Tetragonal La2HgZn from first principles

The starting structure is that of LaHg (Pm-3m), with half of the Hg replaced by Zn in one ordered arrangement.

How was it computed?
We optimised the atoms and lattice with plane-wave PBEsol in our DFT code, keeping the symmetry. For comparison we relaxed it with the machine-learned potential PET-MAD-S 1.6 and PBE (VASP).

Computing times, on virtual CPUs of a shared Intel Xeon (Granite Rapids) server
Method | k-points | One run
PBEsol (our DFT code) | 10×10×5 | 37 s on 1 CPU
PBE (VASP) | 10×10×5 | not given
r2SCAN (VASP) | 10×10×5 | not given
PET-MAD-S 1.6 | n/a | under 1 s on 1 CPU
One run is the wall time to compute the 4-atom cell from scratch, at fixed geometry with those k-points, plus any analysis of its bands, orbitals and charges, which differs between methods.

The density of states is a broadened average over interpolated bands, and can be 20% or more from the value at the Fermi level itself. The Fermi velocity is from interpolated bands, which at times puts it 10 to 20% too low.

Where are the atoms?
{"space_group": "P4/mmm (No. 123)", "abc_angstrom": [3.793, 3.793, 7.382], "angles": [90, 90, 90], "sites": [["Zn", "1b", 0, 0, 0.5], ["La", "2h", 0.5, 0.5, 0.268], ["Hg", "1a", 0, 0, 0]]}

What does the calculation predict?
Property | PBEsol | PET-MAD-S 1.6 | PBE
Formation energy (eV/atom) | −0.422 | −0.439 | −0.423
Volume per atom (Å³) | 26.54 | 28.02 | 28.19
Bulk modulus (GPa) | 56 | 45 | n/a
Density of states at E_F (states/eV per atom) | 0.81 | n/a | 0.91
Shear modulus (GPa) | 25 | 11 | n/a
Debye temperature from elasticity (K) | 191 | 130 | n/a
Highest phonon at Γ (cm⁻¹) | 116 | 105 | n/a
Mean Fermi velocity (10⁵ m/s) | 3.5 | n/a | 3.2

It has no band gap in PBEsol.

What is known of its stability?
At 0 K, PBEsol finds no imaginary vibration at the zone centre, though PET-MAD-S 1.6 finds it unstable, with imaginary vibration in a supercell of 16 atoms (down to 55i cm⁻¹).